Mn3Pb2O9 (Cc)

The starting structure is that of V3Pb2O9 (Cc), with V replaced by Mn.

VASP relaxed the atoms and the lattice in PBE+U, with PBE PAW potentials (O, Mn_pv, Pb_d), a 520 eV cutoff, Gaussian smearing of 0.05 eV, U = 3.9 eV on Mn d and 4×4×4 k-points along the computed cell's own vectors. r2SCAN was run once at that geometry, with no U, from the same starting spins. The spins are collinear and spin–orbit coupling is left out, so no moment has an orbital part. An atom's moment is the part within a sphere round it, so the atoms' moments needn't add up to the cell's. In a test, such moments on V to Ni lay typically 0.2 to 0.4 μB from measured ordered moments. In a test, a search of spin orders like the one below ended with antiparallel spins for three in four known antiferromagnets, and with parallel ones for seven in eight ferromagnets.

Computing times, on virtual CPUs of a shared server
Method | k-points | Work | Runs | Total CPU time
PBE+U (VASP) | 4×4×4 | 1 cell of 28 atoms, relaxed | 9 | 17 h
r2SCAN (VASP) | 4×4×4 | 1 cell of 28 atoms, fixed geometry | 1 | 3.7 h
A total includes any relaxation, mostly from another method's geometry, and further runs for band edges, spin states, other properties or references, whose cells and meshes can differ.

A machine-learned potential finds that the relaxed structure, once disturbed, distorts and gains about 6 meV per atom or more. The relaxed crystal lies within 0.1 Å of the higher symmetry C2/c. In a test of crystals so near a higher symmetry, about one in twenty had stopped over 1 meV per atom short of its minimum. In a metal, r2SCAN tends to overstate moments. The PBE+U formation energy is against the pure elements, each relaxed by the same method but with no U on Mn. It includes the fitted corrections of Wang et al. (2021) that the Materials Project uses: −0.687 eV for each O and −1.668 eV for each Mn. In a test on known compounds, such values lay typically 0.05 eV per atom from measured enthalpies, and over 0.18 in one case of ten. It doesn't show whether the crystal is stable against other compounds.

The crystal is monoclinic (Cc). Its 28-atom cell in POSCAR format:
Mn3Pb2O9
1.0
3.8636 -8.2555 -0.0695
3.8636 8.2555 -0.0695
-3.676 0 6.0988
O Mn Pb
18 6 4
Direct
0.6035 0.0549 0.0135
0.0549 0.6035 0.5135
0.3886 0.9373 0.4871
0.9373 0.3886 0.9871
0.2057 0.7864 0.0003
0.7864 0.2057 0.5003
0.3517 0.3147 0.5221
0.3147 0.3517 0.0221
0.9786 0.7708 0.2711
0.7708 0.9786 0.7711
0.2216 0.0137 0.7294
0.0137 0.2216 0.2294
0.493 0.2163 0.2639
0.2163 0.493 0.7639
0.6806 0.6418 0.4793
0.6418 0.6806 0.9793
0.4987 0.7755 0.2371
0.7755 0.4987 0.7371
0.496 0.996 0.2504
0.996 0.496 0.7504
0.42 0.573 0.0005
0.573 0.42 0.5005
0.1583 0.8337 0.5002
0.8337 0.1583 0.0002
0.0634 0.9278 0.0002
0.9278 0.0634 0.5002
0.627 0.3638 0.0006
0.3638 0.627 0.5006

Spin moments in μB, in the same order of atoms:
PBE+U: −0.11 −0.11 −0.11 −0.11 −0.13 −0.13 −0.05 −0.05 −0.08 −0.08 −0.08 −0.08 −0.08 −0.08 −0.05 −0.05 −0.08 −0.08 3.79 3.79 1.93 1.93 1.86 1.86 0.00 0.00 −0.01 −0.01
r2SCAN: −0.04 −0.04 −0.04 −0.04 −0.01 −0.01 0.04 0.04 0.00 0.00 0.00 0.00 −0.03 −0.03 0.04 0.04 −0.03 −0.03 3.54 3.54 1.66 1.66 1.54 1.54 0.01 0.01 0.01 0.01

Net spin moment of the 28-atom cell: PBE+U gives 14.00 μB, r2SCAN gives 13.97 μB
Formation energy: PBE+U gives −1.516 eV/atom
Volume: PBE+U gives 13.74 Å³ per atom

In PBE+U the state given has parallel spins, and no gap or one of under 0.1 eV. Its spins started with sizes of 5 μB on Mn. The crystal was first relaxed from a start with parallel spins, and two other patterns of signs were then tried at that geometry. The first state is the one given. The nearest other had antiparallel spins that don't cancel, with a net moment of 10.94 μB for this cell, and lay 50 meV per atom of Mn above it. An order that wasn't tried may lie lower. The relaxation kept the symmetry of the atoms and their starting spins. Any distortions of under 0.02 Å were then averaged out.